Crystal record: V5WFe4 (P4/mmm)

V5WFe4 was built from V5CrFe4 (P4/mmm) by replacing Cr by W.

Method
We optimised the atoms and lattice with plane-wave PBEsol in VASP, keeping the symmetry. For comparison we relaxed it with the machine-learned potential PET-OMat-S.

Computing times, on virtual CPUs of a shared AMD EPYC server
Method | k-points | One run
PBEsol (VASP) | 12×12×3 | not given
TM (VASP) | 12×12×3 | not given
r2SCAN (our DFT code) | 12×12×3 | 1.7 min on 1 CPU
PET-OMat-S | n/a | under 1 s on 1 CPU
PBEsol+DMFT (w2dynamics) | 12×12×2 | not given
One run is the wall time to compute the 10-atom cell from scratch, at fixed geometry with those k-points, plus any analysis of its bands, orbitals and charges, which differs between methods. DMFT's k-points and times are for primitive cells, which can have fewer atoms, and one run covers its bands and all the iterations of its loop.

The anisotropy is the energy with the spins across an axis, as a mean over such directions, less that with them along it. Here that axis is the crystal's main axis of symmetry. It is the spin-orbit part alone, with no dipolar or shape energy, for a perfectly ordered crystal at 0 K, from the magnetic force theorem on a finer k-mesh than the one listed (in the first method, 22×22×5). In tests on 17 metals, PBEsol gave the measured sign for 16, but came within a factor of two for only 10. The spins were started parallel, and another order may lie lower.

Structure
The crystal is tetragonal (P4/mmm). Its primitive cell in JSON:
{"lattice_angstrom": [[2.9142, 0.0, 0.0], [0.0, 2.9142, 0.0], [0.0, 0.0, 14.1715]], "species": ["V", "V", "V", "V", "V", "W", "Fe", "Fe", "Fe", "Fe"], "fractional": [[0.0, 0.0, 0.0], [0.0, 0.0, 0.1933], [0.0, 0.0, 0.8067], [0.0, 0.0, 0.3904], [0.0, 0.0, 0.6096], [0.5, 0.5, 0.5], [0.5, 0.5, 0.0968], [0.5, 0.5, 0.9032], [0.5, 0.5, 0.2898], [0.5, 0.5, 0.7102]]}

Properties
Property | Method and value
Formation energy (eV/atom) | PBEsol gives −0.121, PET-OMat-S gives −0.094
Spin moment per atom (μB) | PBEsol gives 0.24
Volume per atom (Å³) | PBEsol gives 12.04, PET-OMat-S gives 12.54
Magnetocrystalline anisotropy (positive for an easy axis), in meV/atom | PBEsol gives −0.016

It has no band gap in PBEsol, and the states at the Fermi level are mainly V d and Fe d. The hybrid HSEsol in our DFT code has no result, as its electronic state failed the program's own checks. The hybrid HSE06 in our DFT code has no result, as its electronic state failed the program's own checks. Dynamical mean-field theory (PBEsol+DMFT in w2dynamics; U = 6.6 eV and J = 0.82 eV on Fe d; U = 4.9 eV and J = 0.64 eV on V d) describes the paramagnet at 600 K. Such results depend on U and J. The paramagnet is a Fermi liquid. It has a mass enhancement of 1.7 and no large unscreened d moment.

Stability
At 0 K, PBEsol in our DFT code finds no imaginary vibration at the zone centre.